Relaxed structures: Pt3Sn

In Pt3Sn, every Sn atom was replaced by Zn, In or Pb. Each began in the structure of Pt3Sn, and the atoms and the lattice relaxed within its symmetry.

Pt3Sn (Pm-3m), relaxed in PBE (CP2K):
{"group": "Pm-3m", "cell": {"a": 4.08}, "sites": [["Pt", "3c", 0, 0.5, 0.5], ["Sn", "1a", 0, 0, 0]]}

Pt3Pb (Pm-3m), relaxed in LDA (GPAW):
{"group": "Pm-3m", "cell": {"a": 4.034}, "sites": [["Pb", "1a", 0, 0, 0], ["Pt", "3c", 0, 0.5, 0.5]]}

Pt3Pb (Pm-3m), relaxed in PBE (CP2K):
{"group": "Pm-3m", "cell": {"a": 4.149}, "sites": [["Pb", "1a", 0, 0, 0], ["Pt", "3c", 0, 0.5, 0.5]]}

Pt3Zn (Pm-3m), held on the lattice of Pt3Sn, relaxed in PBEsol (VASP):
{"group": "Pm-3m", "cell": {"a": 4.006}, "sites": [["Pt", "3c", 0, 0.5, 0.5], ["Zn", "1a", 0, 0, 0]]}

Pt3Zn (Pm-3m), held on the lattice of Pt3Sn, relaxed in LDA (GPAW):
{"group": "Pm-3m", "cell": {"a": 3.975}, "sites": [["Pt", "3c", 0, 0.5, 0.5], ["Zn", "1a", 0, 0, 0]]}

Pt3Zn (Pm-3m), held on the lattice of Pt3Sn, relaxed in r2SCAN (VASP):
{"group": "Pm-3m", "cell": {"a": 4.025}, "sites": [["Pt", "3c", 0, 0.5, 0.5], ["Zn", "1a", 0, 0, 0]]}

Pt3Zn (Pm-3m), held on the lattice of Pt3Sn, relaxed in PBE (CP2K):
{"group": "Pm-3m", "cell": {"a": 4.08}, "sites": [["Pt", "3c", 0, 0.5, 0.5], ["Zn", "1a", 0, 0, 0]]}
